Relaxed structures: Li2SnGeSe3S

Biaxial strain was applied to Li2SnGeSe3S in the (100) plane. Positive strain is tensile. Indices refer to the conventional cell of the ordered crystal (Cm). The atoms and the rest of the lattice relaxed, so that the only stress is the imposed one.

Li2SnGeSe3S (Cm), relaxed in r2SCAN (our DFT code):
{"group": "Cm", "cell": {"a": 8.503, "b": 9.619, "c": 6.095, "beta": 129.05}, "sites": [["Ge", "2a", 0.0178, 0.5, 0.5198], ["Li", "4b", 0.4905, 0.2438, 0.0002], ["S", "2a", 0.0427, 0.5, 0.1737], ["Se", "2a", 0.3601, 0.5, 0.9413], ["Se", "4b", 0.345, 0.2001, 0.4824], ["Sn", "2a", 0.4429, 0.5, 0.463]]}

Li2SnGeSe3S (Cm), relaxed in BEEF-vdW (VASP):
{"group": "Cm", "cell": {"a": 8.577, "b": 9.696, "c": 6.211, "beta": 129.47}, "sites": [["Ge", "2a", 0.0172, 0.5, 0.5169], ["Li", "4b", 0.4931, 0.2428, 0.0033], ["S", "2a", 0.0321, 0.5, 0.1644], ["Se", "2a", 0.365, 0.5, 0.9382], ["Se", "4b", 0.3448, 0.2008, 0.4892], ["Sn", "2a", 0.4443, 0.5, 0.4587]]}

Li2SnGeSe3S (Cm), -1.6% biaxial strain in the (100) plane, relaxed in r2SCAN (our DFT code):
{"group": "Cm", "cell": {"a": 8.575, "b": 9.465, "c": 5.996, "beta": 128.55}, "sites": [["Ge", "2a", 0.0191, 0.5, 0.5207], ["Li", "4b", 0.489, 0.2442, 0.9982], ["S", "2a", 0.051, 0.5, 0.1773], ["Se", "2a", 0.3565, 0.5, 0.942], ["Se", "4b", 0.3414, 0.1998, 0.4756], ["Sn", "2a", 0.4472, 0.5, 0.4755]]}

Li2SnGeSe3S (Cm), -1.6% biaxial strain in the (100) plane, relaxed in PBEsol (our DFT code):
{"group": "Cm", "cell": {"a": 8.124, "b": 9.428, "c": 5.912, "beta": 127.14}, "sites": [["Ge", "2a", 0.0173, 0.5, 0.5202], ["Li", "4b", 0.4842, 0.2423, 0.9996], ["S", "2a", 0.0472, 0.5, 0.1679], ["Se", "2a", 0.3665, 0.5, 0.9353], ["Se", "4b", 0.3355, 0.2034, 0.4809], ["Sn", "2a", 0.4642, 0.5, 0.4787]]}

Li2SnGeSe3S (Cm), -1.6% biaxial strain in the (100) plane, relaxed in BEEF-vdW (VASP):
{"group": "Cm", "cell": {"a": 8.626, "b": 9.54, "c": 6.109, "beta": 128.81}, "sites": [["Ge", "2a", 0.018, 0.5, 0.5176], ["Li", "4b", 0.4924, 0.243, 0.002], ["S", "2a", 0.0399, 0.5, 0.1677], ["Se", "2a", 0.3609, 0.5, 0.9379], ["Se", "4b", 0.341, 0.2007, 0.4833], ["Sn", "2a", 0.4487, 0.5, 0.4693]]}

Li2SnGeSe3S (Cm), -0.8% biaxial strain in the (100) plane, relaxed in r2SCAN (our DFT code):
{"group": "Cm", "cell": {"a": 8.537, "b": 9.542, "c": 6.047, "beta": 128.78}, "sites": [["Ge", "2a", 0.0184, 0.5, 0.5202], ["Li", "4b", 0.49, 0.244, 0.9993], ["S", "2a", 0.0467, 0.5, 0.1755], ["Se", "2a", 0.3582, 0.5, 0.9415], ["Se", "4b", 0.3431, 0.2, 0.4792], ["Sn", "2a", 0.4449, 0.5, 0.4689]]}

Li2SnGeSe3S (Cm), -0.8% biaxial strain in the (100) plane, relaxed in PBEsol (our DFT code):
{"group": "Cm", "cell": {"a": 8.052, "b": 9.505, "c": 5.964, "beta": 127.38}, "sites": [["Ge", "2a", 0.0163, 0.5, 0.5189], ["Li", "4b", 0.4859, 0.2422, 0.0017], ["S", "2a", 0.04, 0.5, 0.1634], ["Se", "2a", 0.3696, 0.5, 0.9338], ["Se", "4b", 0.3372, 0.2035, 0.4862], ["Sn", "2a", 0.4623, 0.5, 0.4712]]}

Li2SnGeSe3S (Cm), -0.8% biaxial strain in the (100) plane, relaxed in BEEF-vdW (VASP):
{"group": "Cm", "cell": {"a": 8.595, "b": 9.617, "c": 6.162, "beta": 129.13}, "sites": [["Ge", "2a", 0.0176, 0.5, 0.517], ["Li", "4b", 0.4928, 0.2429, 0.0033], ["S", "2a", 0.0355, 0.5, 0.1654], ["Se", "2a", 0.3632, 0.5, 0.9375], ["Se", "4b", 0.3432, 0.2008, 0.4869], ["Sn", "2a", 0.4463, 0.5, 0.4629]]}

Li2SnGeSe3S (Cm), +0.8% biaxial strain in the (100) plane, relaxed in r2SCAN (our DFT code):
{"group": "Cm", "cell": {"a": 8.475, "b": 9.696, "c": 6.144, "beta": 129.35}, "sites": [["Ge", "2a", 0.0173, 0.5, 0.5194], ["Li", "4b", 0.4906, 0.2435, 0.0009], ["S", "2a", 0.039, 0.5, 0.1723], ["Se", "2a", 0.362, 0.5, 0.9415], ["Se", "4b", 0.3468, 0.2001, 0.4852], ["Sn", "2a", 0.4412, 0.5, 0.4578]]}

Li2SnGeSe3S (Cm), +0.8% biaxial strain in the (100) plane, relaxed in PBEsol (our DFT code):
{"group": "Cm", "cell": {"a": 7.961, "b": 9.658, "c": 6.06, "beta": 128.14}, "sites": [["Ge", "2a", 0.0152, 0.5, 0.517], ["Li", "4b", 0.4857, 0.2415, 0.0037], ["S", "2a", 0.0292, 0.5, 0.1577], ["Se", "2a", 0.3761, 0.5, 0.9334], ["Se", "4b", 0.3409, 0.2033, 0.4932], ["Sn", "2a", 0.4607, 0.5, 0.4612]]}

Li2SnGeSe3S (Cm), +1.6% biaxial strain in the (100) plane, relaxed in r2SCAN (our DFT code):
{"group": "Cm", "cell": {"a": 8.45, "b": 9.773, "c": 6.192, "beta": 129.65}, "sites": [["Ge", "2a", 0.0169, 0.5, 0.5191], ["Li", "4b", 0.4906, 0.2433, 0.0013], ["S", "2a", 0.0357, 0.5, 0.1713], ["Se", "2a", 0.3639, 0.5, 0.9418], ["Se", "4b", 0.3485, 0.2001, 0.4876], ["Sn", "2a", 0.4398, 0.5, 0.4531]]}

Li2SnGeSe3S (Cm), +1.6% biaxial strain in the (100) plane, relaxed in PBEsol (our DFT code):
{"group": "Cm", "cell": {"a": 7.923, "b": 9.735, "c": 6.108, "beta": 128.55}, "sites": [["Ge", "2a", 0.0148, 0.5, 0.5163], ["Li", "4b", 0.4847, 0.2411, 0.0041], ["S", "2a", 0.0248, 0.5, 0.1559], ["Se", "2a", 0.3794, 0.5, 0.9336], ["Se", "4b", 0.3426, 0.2031, 0.496], ["Sn", "2a", 0.4607, 0.5, 0.4572]]}

Li2SnGeSe3S (Cm), +1.6% biaxial strain in the (100) plane, other dimensions held, relaxed in r2SCAN (our DFT code):
{"group": "Cm", "cell": {"a": 8.555, "b": 9.773, "c": 6.193, "beta": 129.48}, "sites": [["Ge", "2a", 0.0174, 0.5, 0.5198], ["Li", "4b", 0.4922, 0.2438, 0.0016], ["S", "2a", 0.0391, 0.5, 0.1746], ["Se", "2a", 0.3601, 0.5, 0.9414], ["Se", "4b", 0.3485, 0.1993, 0.4857], ["Sn", "2a", 0.4364, 0.5, 0.4528]]}

Li2SnGeSe3S (Cm), +1.6% biaxial strain in the (100) plane, other dimensions held, relaxed in PBEsol (our DFT code):
{"group": "Cm", "cell": {"a": 8.055, "b": 9.735, "c": 6.108, "beta": 128.17}, "sites": [["Ge", "2a", 0.0155, 0.5, 0.5184], ["Li", "4b", 0.4879, 0.2417, 0.0037], ["S", "2a", 0.0316, 0.5, 0.1627], ["Se", "2a", 0.3729, 0.5, 0.9335], ["Se", "4b", 0.342, 0.2022, 0.4926], ["Sn", "2a", 0.4545, 0.5, 0.456]]}

Li2SnGeSe3S (Cm), +1.6% biaxial strain in the (100) plane, other dimensions held, relaxed in BEEF-vdW (VASP):
{"group": "Cm", "cell": {"a": 8.63, "b": 9.85, "c": 6.311, "beta": 129.88}, "sites": [["Ge", "2a", 0.0171, 0.5, 0.5179], ["Li", "4b", 0.4941, 0.2412, 0.0035], ["S", "2a", 0.03, 0.5, 0.167], ["Se", "2a", 0.3655, 0.5, 0.9388], ["Se", "4b", 0.3479, 0.2001, 0.4916], ["Sn", "2a", 0.438, 0.5, 0.4492]]}
